Relaxed structures: MoSi2

Hydrostatic pressure was applied to MoSi2. The atoms and the lattice relaxed at each pressure.

MoSi2 (I4/mmm), at 3 GPa, relaxed in PBEsol (GPAW):
{"group": "I4/mmm", "cell": {"a": 3.179, "c": 7.799}, "sites": [["Mo", "2a", 0, 0, 0], ["Si", "4e", 0, 0, 0.3348]]}

MoSi2 (I4/mmm), at 6 GPa, relaxed in PBEsol (GPAW):
{"group": "I4/mmm", "cell": {"a": 3.165, "c": 7.771}, "sites": [["Mo", "2a", 0, 0, 0], ["Si", "4e", 0, 0, 0.3346]]}

MoSi2 (I4/mmm), at 12 GPa, relaxed in PBEsol (GPAW):
{"group": "I4/mmm", "cell": {"a": 3.138, "c": 7.72}, "sites": [["Mo", "2a", 0, 0, 0], ["Si", "4e", 0, 0, 0.3343]]}
